Relaxed structures: Sr4NbSb3O14

Biaxial strain was applied to Sr4NbSb3O14 in the (001) plane. Positive strain is tensile. Indices refer to the conventional cell of the ordered crystal (Cm). The atoms and the rest of the lattice relaxed, so that the only stress is the imposed one.

Sr4NbSb3O14 (Cm), relaxed in PBEsol (VASP):
{"group": "Cm", "cell": {"a": 27.449, "b": 3.955, "c": 5.683, "beta": 90.03}, "sites": [["Nb", "2a", 0.0548, 0.5, 0.506], ["O", "2a", 0.0003, 0.5, 0.7622], ["O", "2a", 0.0465, 0, 0.506], ["O", "2a", 0.0979, 0.5, 0.2466], ["O", "2a", 0.0983, 0.5, 0.7639], ["O", "2a", 0.1422, 0, 0.0058], ["O", "2a", 0.2044, 0.5, 0.251], ["O", "2a", 0.2047, 0.5, 0.7639], ["O", "2a", 0.2946, 0, 0.264], ["O", "2a", 0.2951, 0, 0.7508], ["O", "2a", 0.3553, 0.5, 0.5055], ["O", "2a", 0.4031, 0, 0.2774], ["O", "2a", 0.4036, 0, 0.7316], ["O", "2a", 0.4548, 0.5, 0.0058], ["O", "2a", 0.4999, 0, 0.2519], ["Sb", "2a", 0.1567, 0.5, 0.0066], ["Sb", "2a", 0.3431, 0, 0.5064], ["Sb", "2a", 0.446, 0, 0.0057], ["Sr", "2a", 0.0514, 0, 0.0057], ["Sr", "2a", 0.2167, 0, 0.5074], ["Sr", "2a", 0.2841, 0.5, 0.0074], ["Sr", "2a", 0.4465, 0.5, 0.5049]]}

Sr4NbSb3O14 (Cm), -2% biaxial strain in the (001) plane, relaxed in PBEsol (VASP):
{"group": "Cm", "cell": {"a": 26.901, "b": 3.876, "c": 5.76, "beta": 90.01}, "sites": [["Nb", "2a", 0.056, 0.5, 0.5063], ["O", "2a", 0.0004, 0.5, 0.763], ["O", "2a", 0.046, 0, 0.5055], ["O", "2a", 0.0991, 0.5, 0.2479], ["O", "2a", 0.0996, 0.5, 0.7616], ["O", "2a", 0.1422, 0, 0.0054], ["O", "2a", 0.2056, 0.5, 0.2502], ["O", "2a", 0.2061, 0.5, 0.7661], ["O", "2a", 0.2933, 0, 0.2659], ["O", "2a", 0.294, 0, 0.7499], ["O", "2a", 0.3552, 0.5, 0.5053], ["O", "2a", 0.402, 0, 0.2759], ["O", "2a", 0.4027, 0, 0.7322], ["O", "2a", 0.454, 0.5, 0.0052], ["O", "2a", 0.5, 0, 0.2498], ["Sb", "2a", 0.158, 0.5, 0.0071], ["Sb", "2a", 0.342, 0, 0.5066], ["Sb", "2a", 0.4449, 0, 0.0055], ["Sr", "2a", 0.0506, 0, 0.0063], ["Sr", "2a", 0.2156, 0, 0.5082], ["Sr", "2a", 0.2855, 0.5, 0.0081], ["Sr", "2a", 0.4471, 0.5, 0.5044]]}

Sr4NbSb3O14 (Cm), -1% biaxial strain in the (001) plane, relaxed in PBEsol (VASP):
{"group": "Cm", "cell": {"a": 27.176, "b": 3.915, "c": 5.721, "beta": 90.01}, "sites": [["Nb", "2a", 0.0553, 0.5, 0.5061], ["O", "2a", 0.0001, 0.5, 0.2506], ["O", "2a", 0.0002, 0.5, 0.7624], ["O", "2a", 0.0463, 0, 0.5062], ["O", "2a", 0.0986, 0.5, 0.248], ["O", "2a", 0.0988, 0.5, 0.7637], ["O", "2a", 0.1422, 0, 0.006], ["O", "2a", 0.2051, 0.5, 0.2495], ["O", "2a", 0.2052, 0.5, 0.7639], ["O", "2a", 0.2942, 0, 0.264], ["O", "2a", 0.2944, 0, 0.7494], ["O", "2a", 0.3552, 0.5, 0.5059], ["O", "2a", 0.4028, 0, 0.278], ["O", "2a", 0.403, 0, 0.733], ["O", "2a", 0.4544, 0.5, 0.006], ["Sb", "2a", 0.1573, 0.5, 0.0064], ["Sb", "2a", 0.3426, 0, 0.5063], ["Sb", "2a", 0.4455, 0, 0.006], ["Sr", "2a", 0.051, 0, 0.006], ["Sr", "2a", 0.2162, 0, 0.5067], ["Sr", "2a", 0.2847, 0.5, 0.0067], ["Sr", "2a", 0.4468, 0.5, 0.5057]]}

Sr4NbSb3O14 (Cm), +1% biaxial strain in the (001) plane, relaxed in PBEsol (VASP):
{"group": "Cm", "cell": {"a": 27.725, "b": 3.995, "c": 5.646, "beta": 90.01}, "sites": [["Nb", "2a", 0.0543, 0.5, 0.5061], ["O", "2a", 0.0002, 0.5, 0.7612], ["O", "2a", 0.0467, 0, 0.5062], ["O", "2a", 0.0975, 0.5, 0.2466], ["O", "2a", 0.0977, 0.5, 0.7651], ["O", "2a", 0.1422, 0, 0.006], ["O", "2a", 0.2038, 0.5, 0.2509], ["O", "2a", 0.204, 0.5, 0.7624], ["O", "2a", 0.2953, 0, 0.2626], ["O", "2a", 0.2955, 0, 0.7507], ["O", "2a", 0.3553, 0.5, 0.5059], ["O", "2a", 0.4037, 0, 0.2788], ["O", "2a", 0.4039, 0, 0.7323], ["O", "2a", 0.4552, 0.5, 0.006], ["O", "2a", 0.5, 0, 0.2521], ["Sb", "2a", 0.1561, 0.5, 0.0063], ["Sb", "2a", 0.3436, 0, 0.5063], ["Sb", "2a", 0.4466, 0, 0.0061], ["Sr", "2a", 0.0517, 0, 0.006], ["Sr", "2a", 0.217, 0, 0.5066], ["Sr", "2a", 0.2836, 0.5, 0.0067], ["Sr", "2a", 0.446, 0.5, 0.5057]]}

Sr4NbSb3O14 (Cm), +2% biaxial strain in the (001) plane, relaxed in PBEsol (VASP):
{"group": "Cm", "cell": {"a": 27.999, "b": 4.034, "c": 5.612, "beta": 90.01}, "sites": [["Nb", "2a", 0.0538, 0.5, 0.506], ["O", "2a", 0.0003, 0.5, 0.7615], ["O", "2a", 0.0468, 0, 0.5061], ["O", "2a", 0.0969, 0.5, 0.2454], ["O", "2a", 0.0973, 0.5, 0.7649], ["O", "2a", 0.1422, 0, 0.0056], ["O", "2a", 0.2032, 0.5, 0.2519], ["O", "2a", 0.2035, 0.5, 0.7621], ["O", "2a", 0.2958, 0, 0.2624], ["O", "2a", 0.2961, 0, 0.7517], ["O", "2a", 0.3554, 0.5, 0.5059], ["O", "2a", 0.4039, 0, 0.2786], ["O", "2a", 0.4044, 0, 0.7316], ["O", "2a", 0.4555, 0.5, 0.0061], ["O", "2a", 0.4999, 0, 0.2533], ["Sb", "2a", 0.1556, 0.5, 0.0062], ["Sb", "2a", 0.344, 0, 0.5063], ["Sb", "2a", 0.4471, 0, 0.0061], ["Sr", "2a", 0.0521, 0, 0.0057], ["Sr", "2a", 0.2173, 0, 0.507], ["Sr", "2a", 0.2833, 0.5, 0.007], ["Sr", "2a", 0.4456, 0.5, 0.5054]]}

Sr4NbSb3O14 (Cm), +2% biaxial strain in the (001) plane, relaxed in r2SCAN (VASP):
{"group": "Cm", "cell": {"a": 27.995, "b": 4.033, "c": 5.624, "beta": 90.01}, "sites": [["Nb", "2a", 0.0543, 0.5, 0.5061], ["O", "2a", 0.0468, 0, 0.506], ["O", "2a", 0.0971, 0.5, 0.2455], ["O", "2a", 0.0973, 0.5, 0.7656], ["O", "2a", 0.1426, 0, 0.0061], ["O", "2a", 0.2026, 0.5, 0.2505], ["O", "2a", 0.2028, 0.5, 0.7633], ["O", "2a", 0.2968, 0, 0.264], ["O", "2a", 0.297, 0, 0.7497], ["O", "2a", 0.355, 0.5, 0.506], ["O", "2a", 0.4036, 0, 0.2757], ["O", "2a", 0.4039, 0, 0.7349], ["O", "2a", 0.4545, 0.5, 0.0059], ["O", "2a", 0.4996, 0, 0.2514], ["O", "2a", 0.4998, 0, 0.7618], ["Sb", "2a", 0.1556, 0.5, 0.0064], ["Sb", "2a", 0.3445, 0, 0.5063], ["Sb", "2a", 0.4468, 0, 0.006], ["Sr", "2a", 0.0517, 0, 0.0061], ["Sr", "2a", 0.2173, 0, 0.5068], ["Sr", "2a", 0.2845, 0.5, 0.0068], ["Sr", "2a", 0.4457, 0.5, 0.5057]]}

Sr4NbSb3O14 (Cm), +2% biaxial strain in the (001) plane, other dimensions held, relaxed in PBEsol (VASP):
{"group": "Cm", "cell": {"a": 27.999, "b": 4.034, "c": 5.683, "beta": 90.03}, "sites": [["Nb", "2a", 0.0539, 0.5, 0.5061], ["O", "2a", 0.0001, 0.5, 0.252], ["O", "2a", 0.0002, 0.5, 0.7612], ["O", "2a", 0.0467, 0, 0.5063], ["O", "2a", 0.097, 0.5, 0.2476], ["O", "2a", 0.097, 0.5, 0.7649], ["O", "2a", 0.1417, 0, 0.0063], ["O", "2a", 0.2031, 0.5, 0.2494], ["O", "2a", 0.2031, 0.5, 0.7633], ["O", "2a", 0.2961, 0, 0.2634], ["O", "2a", 0.2962, 0, 0.7492], ["O", "2a", 0.3557, 0.5, 0.5059], ["O", "2a", 0.4044, 0, 0.2794], ["O", "2a", 0.4045, 0, 0.7323], ["O", "2a", 0.4555, 0.5, 0.0063], ["Sb", "2a", 0.1554, 0.5, 0.0062], ["Sb", "2a", 0.3442, 0, 0.5061], ["Sb", "2a", 0.447, 0, 0.0061], ["Sr", "2a", 0.0517, 0, 0.006], ["Sr", "2a", 0.2173, 0, 0.5063], ["Sr", "2a", 0.2833, 0.5, 0.0063], ["Sr", "2a", 0.4459, 0.5, 0.5059]]}
